Relaxed structures: BaSrHfSnO6

In BaSrHfSnO6, every Ba atom was replaced by Ca or Pb. Each began in the structure of BaSrHfSnO6, and the atoms and the lattice relaxed within its symmetry.

BaSrHfSnO6 (Pmmm), unstable to distortion according to a learned potential, relaxed in r2SCAN+rVV10:
{"group": "Pmmm", "cell": {"a": 4.122, "b": 5.795, "c": 5.809}, "sites": [["Ba", "1h", 0.5, 0.5, 0.5], ["Hf", "1e", 0, 0.5, 0], ["O", "1d", 0.5, 0, 0.5], ["O", "1f", 0.5, 0.5, 0], ["O", "4u", 0, 0.2453, 0.2475], ["Sn", "1c", 0, 0, 0.5], ["Sr", "1b", 0.5, 0, 0]]}

CaSrHfSnO6 (Pmmm), unstable to distortion according to a learned potential, relaxed in r2SCAN:
{"group": "Pmmm", "cell": {"a": 4.083, "b": 5.737, "c": 5.75}, "sites": [["Ca", "1g", 0, 0.5, 0.5], ["Hf", "1d", 0.5, 0, 0.5], ["O", "1c", 0, 0, 0.5], ["O", "1e", 0, 0.5, 0], ["O", "4v", 0.5, 0.2532, 0.2504], ["Sn", "1f", 0.5, 0.5, 0], ["Sr", "1a", 0, 0, 0]]}

CaSrHfSnO6 (Pmmm), unstable to distortion according to a learned potential, relaxed in PBE:
{"group": "Pmmm", "cell": {"a": 4.124, "b": 5.79, "c": 5.803}, "sites": [["Ca", "1g", 0, 0.5, 0.5], ["Hf", "1d", 0.5, 0, 0.5], ["O", "1c", 0, 0, 0.5], ["O", "1e", 0, 0.5, 0], ["O", "4v", 0.5, 0.2526, 0.2509], ["Sn", "1f", 0.5, 0.5, 0], ["Sr", "1a", 0, 0, 0]]}

CaSrHfSnO6 (Pmmm), unstable to distortion according to a learned potential, relaxed in r2SCAN+rVV10:
{"group": "Pmmm", "cell": {"a": 4.073, "b": 5.723, "c": 5.736}, "sites": [["Ca", "1g", 0, 0.5, 0.5], ["Hf", "1d", 0.5, 0, 0.5], ["O", "1c", 0, 0, 0.5], ["O", "1e", 0, 0.5, 0], ["O", "4v", 0.5, 0.2533, 0.2504], ["Sn", "1f", 0.5, 0.5, 0], ["Sr", "1a", 0, 0, 0]]}

PbSrHfSnO6 (Pmmm), unstable to distortion according to a learned potential, relaxed in r2SCAN+rVV10:
{"group": "Pmmm", "cell": {"a": 4.103, "b": 5.759, "c": 5.769}, "sites": [["Hf", "1d", 0.5, 0, 0.5], ["O", "1c", 0, 0, 0.5], ["O", "1e", 0, 0.5, 0], ["O", "4v", 0.5, 0.2482, 0.2453], ["Pb", "1g", 0, 0.5, 0.5], ["Sn", "1f", 0.5, 0.5, 0], ["Sr", "1a", 0, 0, 0]]}

PbSrHfSnO6 (Pmmm), held on the lattice of BaSrHfSnO6, relaxed in r2SCAN:
{"group": "Pmmm", "cell": {"a": 4.134, "b": 5.811, "c": 5.825}, "sites": [["Hf", "1e", 0, 0.5, 0], ["O", "1d", 0.5, 0, 0.5], ["O", "1f", 0.5, 0.5, 0], ["O", "4u", 0, 0.2456, 0.2482], ["Pb", "1h", 0.5, 0.5, 0.5], ["Sn", "1c", 0, 0, 0.5], ["Sr", "1b", 0.5, 0, 0]]}

PbSrHfSnO6 (Pmmm), held on the lattice of BaSrHfSnO6, relaxed in PBE:
{"group": "Pmmm", "cell": {"a": 4.174, "b": 5.862, "c": 5.877}, "sites": [["Hf", "1e", 0, 0.5, 0], ["O", "1d", 0.5, 0, 0.5], ["O", "1f", 0.5, 0.5, 0], ["O", "4u", 0, 0.2458, 0.2472], ["Pb", "1h", 0.5, 0.5, 0.5], ["Sn", "1c", 0, 0, 0.5], ["Sr", "1b", 0.5, 0, 0]]}

PbSrHfSnO6 (Pmmm), held on the lattice of BaSrHfSnO6, relaxed in r2SCAN+rVV10:
{"group": "Pmmm", "cell": {"a": 4.122, "b": 5.795, "c": 5.809}, "sites": [["Hf", "1e", 0, 0.5, 0], ["O", "1d", 0.5, 0, 0.5], ["O", "1f", 0.5, 0.5, 0], ["O", "4u", 0, 0.2455, 0.2482], ["Pb", "1h", 0.5, 0.5, 0.5], ["Sn", "1c", 0, 0, 0.5], ["Sr", "1b", 0.5, 0, 0]]}
